Relaxed structures: K2SeBr6

Hydrostatic pressure was applied to K2SeBr6. The atoms and the lattice relaxed at each pressure.

K2SeBr6 (Fm-3m), unstable to distortion according to a learned potential, relaxed in LDA (GPAW):
{"group": "Fm-3m", "cell": {"a": 10.077}, "sites": [["Br", "24e", 0, 0, 0.2523], ["K", "8c", 0.25, 0.25, 0.25], ["Se", "4a", 0, 0, 0]]}

K2SeBr6 (Fm-3m), unstable to distortion according to a learned potential, relaxed in PBE+D3 (VASP):
{"group": "Fm-3m", "cell": {"a": 10.52}, "sites": [["Br", "24e", 0, 0, 0.2466], ["K", "8c", 0.25, 0.25, 0.25], ["Se", "4a", 0, 0, 0]]}

K2SeBr6 (Fm-3m), at 1 GPa, relaxed in r2SCAN (VASP):
{"group": "Fm-3m", "cell": {"a": 10.303}, "sites": [["Br", "24e", 0, 0, 0.2489], ["K", "8c", 0.25, 0.25, 0.25], ["Se", "4a", 0, 0, 0]]}

K2SeBr6 (Fm-3m), at 1 GPa, relaxed in LDA (GPAW):
{"group": "Fm-3m", "cell": {"a": 9.952}, "sites": [["Br", "24e", 0, 0, 0.2543], ["K", "8c", 0.25, 0.25, 0.25], ["Se", "4a", 0, 0, 0]]}

K2SeBr6 (Fm-3m), at 1 GPa, relaxed in PBE+D3 (VASP):
{"group": "Fm-3m", "cell": {"a": 10.348}, "sites": [["Br", "24e", 0, 0, 0.2494], ["K", "8c", 0.25, 0.25, 0.25], ["Se", "4a", 0, 0, 0]]}

K2SeBr6 (Fm-3m), at 2 GPa, relaxed in r2SCAN (VASP):
{"group": "Fm-3m", "cell": {"a": 10.165}, "sites": [["Br", "24e", 0, 0, 0.2511], ["K", "8c", 0.25, 0.25, 0.25], ["Se", "4a", 0, 0, 0]]}

K2SeBr6 (Fm-3m), at 2 GPa, relaxed in PBE+D3 (VASP):
{"group": "Fm-3m", "cell": {"a": 10.212}, "sites": [["Br", "24e", 0, 0, 0.2515], ["K", "8c", 0.25, 0.25, 0.25], ["Se", "4a", 0, 0, 0]]}

K2SeBr6 (Fm-3m), at 3 GPa, relaxed in r2SCAN (VASP):
{"group": "Fm-3m", "cell": {"a": 10.055}, "sites": [["Br", "24e", 0, 0, 0.2527], ["K", "8c", 0.25, 0.25, 0.25], ["Se", "4a", 0, 0, 0]]}

K2SeBr6 (Fm-3m), at 3 GPa, relaxed in LDA (GPAW):
{"group": "Fm-3m", "cell": {"a": 9.767}, "sites": [["Br", "24e", 0, 0, 0.2569], ["K", "8c", 0.25, 0.25, 0.25], ["Se", "4a", 0, 0, 0]]}

K2SeBr6 (Fm-3m), at 3 GPa, relaxed in PBE+D3 (VASP):
{"group": "Fm-3m", "cell": {"a": 10.097}, "sites": [["Br", "24e", 0, 0, 0.2532], ["K", "8c", 0.25, 0.25, 0.25], ["Se", "4a", 0, 0, 0]]}
